Relaxed structures: MgCd2Te3

In MgCd2Te3, every Mg atom was replaced by Be or Zn. Each began in the structure of MgCd2Te3, and the atoms and the lattice relaxed within its symmetry.

BeCd2Te3 (P3m1), relaxed in LDA (GPAW):
{"group": "P3m1", "cell": {"a": 4.313, "c": 21.44}, "sites": [["Be", "1b", "1/3", "2/3", 0.1608], ["Be", "1c", "2/3", "1/3", 0.8394], ["Cd", "1a", 0, 0, 0.0022], ["Cd", "1a", 0, 0, 0.5018], ["Cd", "1b", "1/3", "2/3", 0.6807], ["Cd", "1c", "2/3", "1/3", 0.3233], ["Te", "1a", 0, 0, 0.1302], ["Te", "1a", 0, 0, 0.6291], ["Te", "1b", "1/3", "2/3", 0.2722], ["Te", "1b", "1/3", "2/3", 0.8088], ["Te", "1c", "2/3", "1/3", 0.4505], ["Te", "1c", "2/3", "1/3", 0.9509]]}

ZnCd2Te3 (P3m1), relaxed in LDA (GPAW):
{"group": "P3m1", "cell": {"a": 4.415, "c": 21.727}, "sites": [["Cd", "1a", 0, 0, 0.0011], ["Cd", "1a", 0, 0, 0.5009], ["Cd", "1b", "1/3", "2/3", 0.674], ["Cd", "1c", "2/3", "1/3", 0.3281], ["Te", "1a", 0, 0, 0.128], ["Te", "1a", 0, 0, 0.6274], ["Te", "1b", "1/3", "2/3", 0.2819], ["Te", "1b", "1/3", "2/3", 0.8009], ["Te", "1c", "2/3", "1/3", 0.4546], ["Te", "1c", "2/3", "1/3", 0.9548], ["Zn", "1b", "1/3", "2/3", 0.1627], ["Zn", "1c", "2/3", "1/3", 0.8356]]}
